ScNiAl5 (P4/mmm)

This crystal was derived from HfNiAl5 (P4/mmm) by replacing Hf by Sc.

Method
Structure relaxed by r2SCAN in the program VASP. Also run on that structure: RPA@r2SCAN (VASP). Relaxed separately: the machine-learned potential PET-OMat-S.

Computing times, on virtual CPUs of a shared Intel Xeon server
Method | k-points | One run
r2SCAN (VASP) | 9×9×6 | not given
r2SCAN (GPAW) | 9×9×6 | 20 min on 4 CPUs
rSCAN (VASP) | 9×9×6 | not given
OFR2 (VASP) | 9×9×6 | not given
HSE06 (VASP) | 8×8×6 | not given
HSEsol (VASP) | 8×8×6 | not given
RPA@r2SCAN (VASP) | n/a | not given
PET-OMat-S | n/a | under 1 s on 1 CPU
PBEsol+DMFT (w2dynamics) | 10×10×6 | not given
One run is the wall time to compute the 7-atom cell from scratch, at fixed geometry with those k-points, plus any analysis of its bands, orbitals and charges, which differs between methods. HSE06 (VASP) takes its exact exchange from every second k-point along each axis. HSEsol (VASP) takes its exact exchange from every second k-point along each axis. The RPA's time for a cell covers about twenty starts of its program, on the primitive cell and several k-meshes, which count as one run. DMFT's k-points and times are for primitive cells, which can have fewer atoms, and one run covers its bands and all the iterations of its loop.

The properties listed below are for a state with no moment on Ni. The RPA's numerical error is about 5 meV per atom in a crystal with a clear gap and 15 in one without, or at times three times that, so it doesn't resolve smaller differences. Its formation energies count from magnetic elements whose own energies can be 0.1 to 0.2 eV per atom off. The density of states is a broadened average over interpolated bands, and can be 20% or more from the value at the Fermi level itself.

Structure
data_ScNiAl5
_symmetry_space_group_name_H-M 'P4/mmm'
_symmetry_Int_Tables_number 123
_cell_length_a 4.118
_cell_length_b 4.118
_cell_length_c 6.62
_cell_angle_alpha 90
_cell_angle_beta 90
_cell_angle_gamma 90
loop_
_atom_site_label
_atom_site_fract_x
_atom_site_fract_y
_atom_site_fract_z
Al1 0.5 0.5 0
Al2 0 0.5 0.3012
Ni1 0 0 0.5
Sc1 0 0 0

Properties
Property | r2SCAN | RPA@r2SCAN | PET-OMat-S
Formation energy (eV/atom) | −0.513 | −0.480 | −0.476
Volume per atom (Å³) | 16.03 | n/a | 16.32
Bulk modulus (GPa) | n/a | n/a | 94
Density of states at E_F (states/eV per atom) | 0.31 | n/a | n/a

It has no band gap in r2SCAN, and the states at the Fermi level are mainly Sc d, Ni d and Al p. It has none in HSE06 or HSEsol either. Dynamical mean-field theory (PBEsol+DMFT in w2dynamics; U = 8.5 eV and J = 0.93 eV on Ni d) describes the paramagnet at 600 K. Such results depend on U and J. The paramagnet is a Fermi liquid. It has a mass enhancement of 1.0 and no large unscreened d moment.

Stability
At 0 K, PET-OMat-S finds no imaginary vibration in a supercell of 56 atoms.